Trigonal VNbCB from first principles

VNbCB was derived from VNbCN (P3m1; itself made from NbN by substitution) by replacing N by B.

How was it computed?
We optimised the atoms and lattice with plane-wave PBEsol, keeping the symmetry. For comparison we relaxed it with the machine-learned potential PET-MAD-S 1.6.

Computing times, on virtual CPUs of a shared Intel Xeon (Granite Rapids) server
Method | k-points | One run
PBEsol | 15×15×7 | 41 s on 1 CPU
r2SCAN | 15×15×7 | 1.7 min on 1 CPU
PET-MAD-S 1.6 | n/a | under 1 s on 1 CPU
One run is the wall time to compute the 4-atom cell from scratch, at fixed geometry with those k-points, plus any analysis of its bands, orbitals and charges, which differs between methods.

The cell's proportions changed by 26% as it relaxed. The formation energy's elemental references include diamond-cubic C. The plasma energy is the unscreened one, from the bands' slopes on the Fermi surface, which was sampled on a fine grid of its own, and not on the k-mesh. It is not the plasmon's energy, which is shifted by transitions between bands. Among metals that have been measured, Drude fits to optical data mostly come within 10% of such values for simple and noble metals. They are up to about 40% lower for transition metals and their compounds, and lower still for strongly correlated ones. The mean over directions is a root mean square. The resistivity is only the part that phonons cause in a perfect, ordered crystal, by the Boltzmann equation with harmonic phonons and no thermal expansion. In tests, half of 39 compounds measured 1.2 to 2 times PBEsol's, in part from their defects. A third measured more, carbides often several times as much, and a few somewhat less. The mean over directions is the inverse of the mean conductivity, and is near a polycrystal's value.

Where are the atoms?
The crystal is trigonal (P3m1). Its primitive cell in fractional coordinates:
a, b, c = 3.227, 3.227, 4.56 Å; α, β, γ = 90°, 90°, 120°
C 0 0 0.5595
B 0 0 0.9463
V 0.6667 0.3333 0.7366
Nb 0.3333 0.6667 0.2575

What does the calculation predict?
Method | Formation energy (eV/atom) | Volume per atom (Å³) | Resistivity from phonons at 300 K (mean over directions), in μΩ cm | Drude plasma energy (mean over directions), in eV
PBEsol | −0.568 | 10.28 | 12.9 | 6.00
PET-MAD-S 1.6 | n/a | 10.52 | n/a | n/a

It has no band gap in PBEsol, and the states at the Fermi level are mainly V d and Nb d.

What is known of its stability?
At 0 K, PBEsol finds no imaginary vibration in a supercell of 108 atoms.